Relaxed structures: RuVO4

Biaxial strain was applied to RuVO4 in the (001) plane. Positive strain is tensile. Indices refer to the conventional cell of the ordered crystal (Cmmm). On the tetragonal axes of the simpler crystal in which V and Ru aren't told apart, (001) is of the type {001}. The atoms and the rest of the lattice relaxed, so that the only stress is the imposed one.

RuVO4 (Cmmm), -1% biaxial strain in the (001) plane, relaxed in PBEsol (Quantum ESPRESSO):
{"group": "Cmmm", "cell": {"a": 6.455, "b": 6.555, "c": 2.778}, "sites": [["O", "4h", 0.1983, 0, 0.5], ["O", "4i", 0, 0.2859, 0], ["Ru", "2c", 0, 0.5, 0.5], ["V", "2a", 0, 0, 0]]}

RuVO4 (Cmmm), -0.5% biaxial strain in the (001) plane, relaxed in PBEsol (Quantum ESPRESSO):
{"group": "Cmmm", "cell": {"a": 6.488, "b": 6.588, "c": 2.763}, "sites": [["O", "4h", 0.1989, 0, 0.5], ["O", "4i", 0, 0.2854, 0], ["Ru", "2c", 0, 0.5, 0.5], ["V", "2a", 0, 0, 0]]}

RuVO4 (Cmmm), +0.5% biaxial strain in the (001) plane, relaxed in PBEsol (Quantum ESPRESSO):
{"group": "Cmmm", "cell": {"a": 6.553, "b": 6.654, "c": 2.735}, "sites": [["O", "4h", 0.1999, 0, 0.5], ["O", "4i", 0, 0.2847, 0], ["Ru", "2c", 0, 0.5, 0.5], ["V", "2a", 0, 0, 0]]}

RuVO4 (Cmmm), +1% biaxial strain in the (001) plane, relaxed in PBEsol (Quantum ESPRESSO):
{"group": "Cmmm", "cell": {"a": 6.585, "b": 6.687, "c": 2.723}, "sites": [["O", "4h", 0.2004, 0, 0.5], ["O", "4i", 0, 0.2845, 0], ["Ru", "2c", 0, 0.5, 0.5], ["V", "2a", 0, 0, 0]]}

RuVO4 (Cmmm), +1% biaxial strain in the (001) plane, other dimensions held, relaxed in PBEsol (Quantum ESPRESSO):
{"group": "Cmmm", "cell": {"a": 6.585, "b": 6.687, "c": 2.748}, "sites": [["O", "4h", 0.1994, 0, 0.5], ["O", "4i", 0, 0.2852, 0], ["Ru", "2c", 0, 0.5, 0.5], ["V", "2a", 0, 0, 0]]}
